Relaxed structures: Pd5CuIn2

In Pd5CuIn2, one Cu atom in 4 was replaced by Ag or Pt. All runs used one cell of 32 atoms, in which the atoms and the lattice relaxed.

Pd5CuIn2 (Pbam), relaxed in r2SCAN:
{"group": "Pbam", "cell": {"a": 5.551, "b": 10.986, "c": 4.103}, "sites": [["Cu", "2c", 0, 0.5, 0], ["In", "4h", 0.2038, 0.8659, 0.5], ["Pd", "2a", 0, 0, 0], ["Pd", "4g", 0.0506, 0.2575, 0], ["Pd", "4h", 0.2039, 0.6113, 0.5]]}

Pd5CuIn2 (Pbam), relaxed in PBEsol:
{"group": "Pbam", "cell": {"a": 5.52, "b": 10.948, "c": 4.056}, "sites": [["Cu", "2c", 0, 0.5, 0], ["In", "4h", 0.2091, 0.8671, 0.5], ["Pd", "2a", 0, 0, 0], ["Pd", "4g", 0.0454, 0.2565, 0], ["Pd", "4h", 0.2085, 0.6129, 0.5]]}

Pd5CuIn2 (Pbam), relaxed in HSE06:
{"group": "Pbam", "cell": {"a": 5.562, "b": 10.982, "c": 4.124}, "sites": [["Cu", "2c", 0, 0.5, 0], ["In", "4h", 0.2013, 0.8656, 0.5], ["Pd", "2a", 0, 0, 0], ["Pd", "4g", 0.0547, 0.2575, 0], ["Pd", "4h", 0.2032, 0.6116, 0.5]]}

Pd5CuIn2 (Pbam), relaxed in HSEsol:
{"group": "Pbam", "cell": {"a": 5.497, "b": 10.863, "c": 4.075}, "sites": [["Cu", "2c", 0, 0.5, 0], ["In", "4h", 0.2023, 0.8658, 0.5], ["Pd", "2a", 0, 0, 0], ["Pd", "4g", 0.0534, 0.2574, 0], ["Pd", "4h", 0.2038, 0.6118, 0.5]]}

Ag substituting for Cu in Pd5CuIn2 (Pbam), 1 in 4, relaxed in r2SCAN:
{"group": "C2/m", "cell": {"a": 11.145, "b": 8.21, "c": 11.054, "beta": 90.57}, "sites": [["Ag", "2c", 0, 0, 0.5], ["Cu", "2d", 0, 0.5, 0.5], ["Cu", "4i", 0.2493, 0, 0.9999], ["In", "8j", 0.1036, 0.2506, 0.1323], ["In", "8j", 0.145, 0.2503, 0.634], ["Pd", "2a", 0, 0, 0], ["Pd", "2b", 0, 0.5, 0], ["Pd", "4i", 0.0238, 0, 0.7492], ["Pd", "4i", 0.024, 0.5, 0.7442], ["Pd", "4i", 0.2262, 0, 0.2422], ["Pd", "4i", 0.2275, 0.5, 0.2415], ["Pd", "4i", 0.2459, 0.5, 0.5011], ["Pd", "8j", 0.1074, 0.2564, 0.3835], ["Pd", "8j", 0.1472, 0.251, 0.8887]]}

Ag substituting for Cu in Pd5CuIn2 (Pbam), 1 in 4, relaxed in PBEsol:
{"group": "C2/m", "cell": {"a": 11.079, "b": 8.118, "c": 11.012, "beta": 90.56}, "sites": [["Ag", "2c", 0, 0, 0.5], ["Cu", "2d", 0, 0.5, 0.5], ["Cu", "4i", 0.2494, 0, 0], ["In", "8j", 0.1062, 0.2505, 0.1313], ["In", "8j", 0.1424, 0.2503, 0.6328], ["Pd", "2a", 0, 0, 0], ["Pd", "2b", 0, 0.5, 0], ["Pd", "4i", 0.0209, 0, 0.7496], ["Pd", "4i", 0.0212, 0.5, 0.7451], ["Pd", "4i", 0.229, 0, 0.2432], ["Pd", "4i", 0.2302, 0.5, 0.2426], ["Pd", "4i", 0.2462, 0.5, 0.501], ["Pd", "8j", 0.1094, 0.2558, 0.3823], ["Pd", "8j", 0.1449, 0.2509, 0.8871]]}

Ag substituting for Cu in Pd5CuIn2 (Pbam), 1 in 4, relaxed in HSE06:
{"group": "C2/m", "cell": {"a": 11.158, "b": 8.26, "c": 11.044, "beta": 90.37}, "sites": [["Ag", "2c", 0, 0, 0.5], ["Cu", "2d", 0, 0.5, 0.5], ["Cu", "4i", 0.2493, 0, 0], ["In", "8j", 0.1019, 0.2505, 0.133], ["In", "8j", 0.147, 0.2499, 0.6347], ["Pd", "2a", 0, 0, 0], ["Pd", "2b", 0, 0.5, 0], ["Pd", "4i", 0.0261, 0, 0.7488], ["Pd", "4i", 0.0263, 0.5, 0.7437], ["Pd", "4i", 0.2239, 0, 0.2422], ["Pd", "4i", 0.225, 0.5, 0.2414], ["Pd", "4i", 0.2459, 0.5, 0.5011], ["Pd", "8j", 0.1061, 0.2561, 0.3839], ["Pd", "8j", 0.1479, 0.251, 0.8886]]}

Ag substituting for Cu in Pd5CuIn2 (Pbam), 1 in 4, relaxed in HSEsol:
{"group": "C2/m", "cell": {"a": 11.031, "b": 8.156, "c": 10.927, "beta": 90.42}, "sites": [["Ag", "2c", 0, 0, 0.5], ["Cu", "2d", 0, 0.5, 0.5], ["Cu", "4i", 0.2493, 0, 0], ["In", "8j", 0.1026, 0.2505, 0.1326], ["In", "8j", 0.1462, 0.2499, 0.6342], ["Pd", "2a", 0, 0, 0], ["Pd", "2b", 0, 0.5, 0], ["Pd", "4i", 0.0253, 0, 0.7489], ["Pd", "4i", 0.0256, 0.5, 0.7439], ["Pd", "4i", 0.2246, 0, 0.2424], ["Pd", "4i", 0.2257, 0.5, 0.2416], ["Pd", "4i", 0.246, 0.5, 0.5011], ["Pd", "8j", 0.1065, 0.2559, 0.3836], ["Pd", "8j", 0.1475, 0.251, 0.8883]]}

Pt substituting for Cu in Pd5CuIn2 (Pbam), 1 in 4, relaxed in r2SCAN:
{"group": "C2/m", "cell": {"a": 11.158, "b": 8.131, "c": 11.111, "beta": 91.58}, "sites": [["Cu", "2d", 0, 0.5, 0.5], ["Cu", "4i", 0.2498, 0, 0.9991], ["In", "8j", 0.107, 0.251, 0.1311], ["In", "8j", 0.1378, 0.2451, 0.63], ["Pd", "2a", 0, 0, 0], ["Pd", "2b", 0, 0.5, 0], ["Pd", "4i", 0.0172, 0, 0.7501], ["Pd", "4i", 0.02, 0.5, 0.7433], ["Pd", "4i", 0.2318, 0.5, 0.243], ["Pd", "4i", 0.2326, 0, 0.2401], ["Pd", "4i", 0.2439, 0.5, 0.505], ["Pd", "8j", 0.1134, 0.2538, 0.3803], ["Pd", "8j", 0.1444, 0.2503, 0.8875], ["Pt", "2c", 0, 0, 0.5]]}

Pt substituting for Cu in Pd5CuIn2 (Pbam), 1 in 4, relaxed in PBEsol:
{"group": "C2/m", "cell": {"a": 11.095, "b": 8.05, "c": 11.057, "beta": 91.34}, "sites": [["Cu", "2d", 0, 0.5, 0.5], ["Cu", "4i", 0.2497, 0, 0.9994], ["In", "8j", 0.1094, 0.2508, 0.1303], ["In", "8j", 0.1364, 0.2466, 0.6297], ["Pd", "2a", 0, 0, 0], ["Pd", "2b", 0, 0.5, 0], ["Pd", "4i", 0.0151, 0, 0.7501], ["Pd", "4i", 0.0172, 0.5, 0.7445], ["Pd", "4i", 0.2343, 0.5, 0.2438], ["Pd", "4i", 0.235, 0, 0.2417], ["Pd", "4i", 0.2451, 0.5, 0.5036], ["Pd", "8j", 0.1146, 0.2533, 0.3799], ["Pd", "8j", 0.1421, 0.2504, 0.886], ["Pt", "2c", 0, 0, 0.5]]}

Pt substituting for Cu in Pd5CuIn2 (Pbam), 1 in 4, relaxed in HSE06:
{"group": "C2/m", "cell": {"a": 11.169, "b": 8.163, "c": 11.115, "beta": 91.5}, "sites": [["Cu", "2d", 0, 0.5, 0.5], ["Cu", "4i", 0.2496, 0, 0.999], ["In", "8j", 0.1057, 0.251, 0.1319], ["In", "8j", 0.1391, 0.2435, 0.6301], ["Pd", "2a", 0, 0, 0], ["Pd", "2b", 0, 0.5, 0], ["Pd", "4i", 0.0185, 0, 0.7499], ["Pd", "4i", 0.022, 0.5, 0.7428], ["Pd", "4i", 0.23, 0.5, 0.243], ["Pd", "4i", 0.2309, 0, 0.2401], ["Pd", "4i", 0.2439, 0.5, 0.5055], ["Pd", "8j", 0.1125, 0.2532, 0.3805], ["Pd", "8j", 0.1447, 0.2505, 0.8873], ["Pt", "2c", 0, 0, 0.5]]}

Pt substituting for Cu in Pd5CuIn2 (Pbam), 1 in 4, relaxed in HSEsol:
{"group": "C2/m", "cell": {"a": 11.047, "b": 8.063, "c": 10.999, "beta": 91.52}, "sites": [["Cu", "2d", 0, 0.5, 0.5], ["Cu", "4i", 0.2496, 0, 0.999], ["In", "8j", 0.1064, 0.2511, 0.1315], ["In", "8j", 0.1386, 0.2444, 0.63], ["Pd", "2a", 0, 0, 0], ["Pd", "2b", 0, 0.5, 0], ["Pd", "4i", 0.0182, 0, 0.7501], ["Pd", "4i", 0.0212, 0.5, 0.7432], ["Pd", "4i", 0.2307, 0.5, 0.2432], ["Pd", "4i", 0.2315, 0, 0.2405], ["Pd", "4i", 0.2442, 0.5, 0.505], ["Pd", "8j", 0.1128, 0.2531, 0.3802], ["Pd", "8j", 0.1444, 0.2506, 0.8871], ["Pt", "2c", 0, 0, 0.5]]}
